Computed properties of CuInAsCl (I212121)

The starting structure is that of CuInSe2 (I-42d), with Se replaced by equal parts of As and Cl in one ordered arrangement.

We optimised the atoms and lattice with plane-wave PBEsol in GPAW, keeping the symmetry. For comparison we relaxed it with the machine-learned potential PET-MAD-S 1.6.

Computing times, on virtual CPUs of a shared server
Method | k-points | One run
PBEsol (GPAW) | 9×9×9 | 4.3 min on 8 CPUs
PET-MAD-S 1.6 | n/a | under 1 s on 1 CPU
One run is the wall time to compute the 8-atom cell from scratch, at fixed geometry with those k-points, plus any analysis of its bands, orbitals and charges, which differs between methods.

The density of states is a broadened average over interpolated bands, and can be 20% or more from the value at the Fermi level itself. The orbitals' densities at the program's own Fermi level add up to more than the PBEsol density of states. Two such values in three are over 10% too low, and some by half.

The crystal is orthorhombic (I212121). Its primitive cell in fractional coordinates:
a, b, c = 6.864, 6.864, 6.864 Å; α, β, γ = 129.62°, 127.26°, 75.93°
Cl 0.98 0.75 0.73
Cl 0.52 0.25 0.77
Cu 0.6273 0.8773 0.75
Cu 0.8727 0.6227 0.25
As 0.75 0.9365 0.1865
As 0.25 0.5635 0.3135
In 0.0879 0.3379 0.75
In 0.4121 0.1621 0.25

Property | PBEsol | PET-MAD-S 1.6
Formation energy (eV/atom) | −0.231 | −0.378
Volume per atom (Å³) | 24.10 | 24.42
Bulk modulus (GPa) | n/a | 44
Density of states at E_F (states/eV per atom) | 0.02 | n/a

It has no band gap in PBEsol.

At 0 K, PET-MAD-S 1.6 finds no imaginary vibration in a supercell of 64 atoms.